Crystal record: HgFeAl4O8 (F-43m)

This crystal was built from HgFeAl4S8 (F-43m; itself made from FeCr2S4 by substitution) by replacing S by O.

PBEsol: plane-wave DFT (VASP), gave the structure

Computing times, on virtual CPUs of a shared server
Method | k-points | One run
PBEsol (VASP) | 6×6×6 | 3.4 min on 1 CPU
r2SCAN+rVV10 (VASP) | 6×6×6 | 12 min on 1 CPU
One run is the wall time to compute the 14-atom cell from scratch, at fixed geometry with those k-points, plus any analysis of its bands, orbitals and charges, which differs between methods.

The density of states is a broadened average over interpolated bands, and can be 20% or more from the value at the Fermi level itself. The orbitals' densities at the program's own Fermi level add up to more than the PBEsol density of states. Two such values in three are over 10% too low, and some by half. PBEsol often misses the gap of magnetic compounds like this one. Bulk HgFeAl4O8 was computed with parallel spins. At its relaxed geometry under PBEsol, one antiparallel start ends within 15 meV per magnetic atom, so the true order is left open.

data_HgFeAl4O8
_symmetry_space_group_name_H-M 'F-43m'
_symmetry_Int_Tables_number 216
_cell_length_a 8.315
_cell_length_b 8.315
_cell_length_c 8.315
_cell_angle_alpha 90
_cell_angle_beta 90
_cell_angle_gamma 90
loop_
_atom_site_label
_atom_site_fract_x
_atom_site_fract_y
_atom_site_fract_z
Al1 0.125 0.125 0.125
O1 0.103 0.103 0.897
O2 0.1402 0.1402 0.3598
Fe1 0 0 0.5
Hg1 0.25 0.25 0.75

Method | Formation energy (eV/atom) | Spin moment per atom (μB) | Volume per atom (Å³) | Density of states within 0.4 eV of E_F (states/eV per atom)
PBEsol | −2.357 | 0.29 | 10.26 | 0.21

It has no band gap in PBEsol, and the states at the Fermi level are mainly Fe d.